Computed properties of HfZr5MnZn5 (Imm2)

This crystal was built from Zr6MnZn5 (Immm) by replacing 16.7% of the Zr by Hf in an ordered pattern.

The DFT code relaxed the cell in r2SCAN, with the DFT code's soft PAW datasets, plane waves to 500 eV, Gaussian smearing of 0.1 eV. That geometry also served for the hybrid HSE06. A copy was also relaxed with PBEsol and the machine-learned potential SevenNet-0.

Computing times, on virtual CPUs of a shared Intel Xeon server
Method | k-points | One run
r2SCAN | 7×7×7 | 3.7 min on 2 CPUs
PBEsol | 7×7×7 | 3.4 min on 2 CPUs
r2SCAN+rVV10 | 7×7×7 | 4.2 min on 1 CPU
HSE06 | 7×7×7 | 2.4 min on 16 CPUs
SevenNet-0 | n/a | under 1 s on 1 CPU
One run is the wall time to compute the 12-atom cell from scratch, at fixed geometry with those k-points, plus any analysis of its bands, orbitals and charges, which differs between methods.

The properties listed below are for a state with no moment on Mn. The formation energy's elemental references include antiferromagnetic fcc Mn. HSE06 tends to make a metal's bands too wide and its moments too large, so a GGA is often nearer to measurement. The density of states is a broadened average over interpolated bands, and can be 20% or more from the value at the Fermi level itself.

The crystal is orthorhombic (Imm2). Its primitive cell in extended XYZ format, in Å:
12
Lattice="-4.6657 0 0 0 6.6153 0 2.3328 -3.3077 -6.9501" pbc="T T T"
Mn -2.333 0.033 0
Zn -2.333 3.274 0
Zn -2.333 3.324 -4.585
Zn 0 0.016 -2.365
Zn 0 3.294 -2.301
Zn -2.333 -0.014 -4.649
Hf 0 1.581 0
Zr 0 5.016 0
Zr -2.333 5.004 -2.247
Zr 0 -1.69 -4.686
Zr -2.333 1.618 -2.264
Zr 0 1.697 -4.703

Property | Method and value
Formation energy (eV/atom) | r2SCAN gives −0.251, PBEsol gives −0.258, SevenNet-0 gives −0.228
Volume per atom (Å³) | r2SCAN gives 17.88, PBEsol gives 17.39, SevenNet-0 gives 18.28
Density of states within 0.4 eV of E_F (states/eV per atom) | r2SCAN gives 0.51, HSE06 gives 0.39, PBEsol gives 0.56

It has no band gap in r2SCAN, and the states at the Fermi level are mainly Zr d. It has none in HSE06 either.

At 0 K, SevenNet-0 finds almost no stiffness against one strain.